Relaxed structures: Mg

Superlattices of Mg and Li were built with (11-20) interfaces. Each has n planes of Mg and then n of Li, and n was varied. Each stands free: its atoms and lattice relaxed, so the two kinds of layer share one in-plane lattice. The two pure crystals are given unstrained, in the same structure.

LiMg (P4/mmm), 1 + 1 superlattice, relaxed in PBEsol (our DFT code):
{"group": "P4/mmm", "cell": {"a": 3.422, "c": 3.395}, "sites": [["Li", "1c", 0.5, 0.5, 0], ["Mg", "1b", 0, 0, 0.5]]}

LiMg (P4/mmm), 1 + 1 superlattice, relaxed in PW91 (VASP):
{"group": "P4/mmm", "cell": {"a": 3.443, "c": 3.412}, "sites": [["Li", "1c", 0.5, 0.5, 0], ["Mg", "1b", 0, 0, 0.5]]}

LiMg (P4/mmm), 1 + 1 superlattice, relaxed in r2SCAN (our DFT code):
{"group": "P4/mmm", "cell": {"a": 3.441, "c": 3.409}, "sites": [["Li", "1c", 0.5, 0.5, 0], ["Mg", "1b", 0, 0, 0.5]]}

LiMg (P4/mmm), 1 + 1 superlattice, relaxed in RPBE (SIESTA):
{"group": "P4/mmm", "cell": {"a": 3.476, "c": 3.444}, "sites": [["Li", "1c", 0.5, 0.5, 0], ["Mg", "1b", 0, 0, 0.5]]}

LiMg (Cmme), 2 + 2 superlattice, relaxed in PBEsol (our DFT code):
{"group": "Cmme", "cell": {"a": 4.753, "b": 4.774, "c": 7.161}, "sites": [["Li", "4g", 0, 0.25, 0.6122], ["Mg", "4g", 0, 0.25, 0.1412]]}

LiMg (Cmme), 2 + 2 superlattice, relaxed in r2SCAN (our DFT code):
{"group": "Cmme", "cell": {"a": 4.773, "b": 4.801, "c": 7.212}, "sites": [["Li", "4g", 0, 0.25, 0.6135], ["Mg", "4g", 0, 0.25, 0.139]]}
